Relaxed structures: RuRh2Co2

The amount of Fe in RuRh2Co2 was varied, by putting it in place of one Co atom (next to 12 Co) in cells of 40 and 10 atoms. In each cell the atoms and the lattice relaxed.

RuRh2Co2 (P3m1), spin-polarized, relaxed in optB88-vdW (VASP):
{"group": "P3m1", "cell": {"a": 2.668, "c": 20.859}, "sites": [["Co", "1a", 0, 0, 0.3427], ["Co", "1a", 0, 0, 0.9533], ["Co", "1c", "2/3", "1/3", 0.0449], ["Co", "1c", "2/3", "1/3", 0.8624], ["Rh", "1a", 0, 0, 0.5489], ["Rh", "1a", 0, 0, 0.7634], ["Rh", "1c", "2/3", "1/3", 0.441], ["Rh", "1c", "2/3", "1/3", 0.6554], ["Ru", "1a", 0, 0, 0.1429], ["Ru", "1c", "2/3", "1/3", 0.245]]}

Fe substituting for Co (next to 12 Co) in RuRh2Co2 (P3m1), 6.25% Fe, spin-polarized, relaxed in r2SCAN (our DFT code):
{"group": "P3m1", "cell": {"a": 5.314, "c": 20.838}, "sites": [["Co", "1a", 0, 0, 0.3437], ["Co", "1b", "1/3", "2/3", 0.0417], ["Co", "1b", "1/3", "2/3", 0.8633], ["Co", "3d", 0, 0.5, 0.344], ["Co", "3d", 0.3334, 0.1667, 0.8608], ["Co", "3d", 0.3355, 0.1677, 0.0447], ["Co", "3d", 0.5036, 0.0072, 0.9527], ["Fe", "1a", 0, 0, 0.9535], ["Rh", "1a", 0, 0, 0.5497], ["Rh", "1a", 0, 0, 0.7624], ["Rh", "1b", "1/3", "2/3", 0.4419], ["Rh", "1b", "1/3", "2/3", 0.655], ["Rh", "3d", 0, 0.5, 0.5497], ["Rh", "3d", 0.0007, 0.5004, 0.7623], ["Rh", "3d", 0.3333, 0.1666, 0.6548], ["Rh", "3d", 0.3333, 0.1667, 0.4421], ["Ru", "1a", 0, 0, 0.1439], ["Ru", "1b", "1/3", "2/3", 0.2445], ["Ru", "3d", 0.0014, 0.5007, 0.1443], ["Ru", "3d", 0.3332, 0.1666, 0.2447]]}

Fe substituting for Co (next to 12 Co) in RuRh2Co2 (P3m1), 6.25% Fe, spin-polarized, relaxed in PBEsol (our DFT code):
{"group": "P3m1", "cell": {"a": 5.269, "c": 20.654}, "sites": [["Co", "1a", 0, 0, 0.3431], ["Co", "1b", "1/3", "2/3", 0.0449], ["Co", "1b", "1/3", "2/3", 0.8618], ["Co", "3d", 0.0012, 0.5006, 0.9531], ["Co", "3d", 0.3335, 0.1668, 0.8611], ["Co", "3d", 0.3345, 0.1672, 0.0457], ["Co", "3d", 0.5, 0.0001, 0.3432], ["Fe", "1a", 0, 0, 0.9535], ["Rh", "1a", 0, 0, 0.5489], ["Rh", "1a", 0, 0, 0.7626], ["Rh", "1b", "1/3", "2/3", 0.4415], ["Rh", "1b", "1/3", "2/3", 0.655], ["Rh", "3d", 0.0003, 0.5001, 0.7624], ["Rh", "3d", 0.3333, 0.1667, 0.4416], ["Rh", "3d", 0.3334, 0.1667, 0.655], ["Rh", "3d", 0.5, 0, 0.5489], ["Ru", "1a", 0, 0, 0.1431], ["Ru", "1b", "1/3", "2/3", 0.2455], ["Ru", "3d", 0.0004, 0.5002, 0.1435], ["Ru", "3d", 0.3331, 0.1666, 0.2455]]}

Fe substituting for Co (next to 12 Co) in RuRh2Co2 (P3m1), 25% Fe, spin-polarized, relaxed in r2SCAN (our DFT code):
10
Lattice="2.6689 0 0 -1.3344 2.3113 0 0 0 20.8115" pbc="T T T"
Co 1.334 0.77 0.923
Ru 0 0 3.024
Ru 1.334 0.77 5.105
Co 0 0 7.162
Rh 1.334 0.77 9.201
Rh 0 0 11.436
Rh 1.334 0.77 13.616
Rh 0 0 15.841
Co 1.334 0.77 17.92
Fe 0 0 19.831

Fe substituting for Co (next to 12 Co) in RuRh2Co2 (P3m1), 25% Fe, spin-polarized, relaxed in PBEsol (our DFT code):
10
Lattice="2.6413 0 0 -1.3207 2.2875 0 0 0 20.6374" pbc="T T T"
Co 1.321 0.762 0.942
Ru 0 0 2.966
Ru 1.321 0.762 5.069
Co 0 0 7.083
Rh 1.321 0.762 9.115
Rh 0 0 11.327
Rh 1.321 0.762 13.515
Rh 0 0 15.727
Co 1.321 0.762 17.769
Fe 0 0 19.674

Fe substituting for Co (next to 12 Co) in RuRh2Co2 (P3m1), 25% Fe, spin-polarized, relaxed in optB88-vdW (VASP):
10
Lattice="2.6779 0 0 -1.339 2.3191 0 0 0 20.8278" pbc="T T T"
Co 1.339 0.773 0.937
Ru 0 0 2.984
Ru 1.339 0.773 5.108
Co 0 0 7.138
Rh 1.339 0.773 9.187
Rh 0 0 11.432
Rh 1.339 0.773 13.647
Rh 0 0 15.891
Co 1.339 0.773 17.958
Fe 0 0 19.857
